Relaxed structures: ZrTaCN

In ZrTaCN, every Ta atom was replaced by Nb, Mo or Hf. Each began in the structure of ZrTaCN, and the atoms and the lattice relaxed within its symmetry.

ZrMoCN (R3m), unstable to distortion according to a learned potential, relaxed in PBE (VASP):
{"group": "R3m", "cell": {"a": 3.187, "c": 15.524}, "sites": [["C", "3a", 0, 0, 0.995], ["Mo", "3a", 0, 0, 0.2559], ["N", "3a", 0, 0, 0.5011], ["Zr", "3a", 0, 0, 0.748]]}

ZrHfCN (R3m), held on the lattice of ZrTaCN, relaxed in PBE (VASP):
{"group": "R3m", "cell": {"a": 3.21, "c": 15.813}, "sites": [["C", "3a", 0, 0, 0.9985], ["Hf", "3a", 0, 0, 0.2508], ["N", "3a", 0, 0, 0.5017], ["Zr", "3a", 0, 0, 0.749]]}
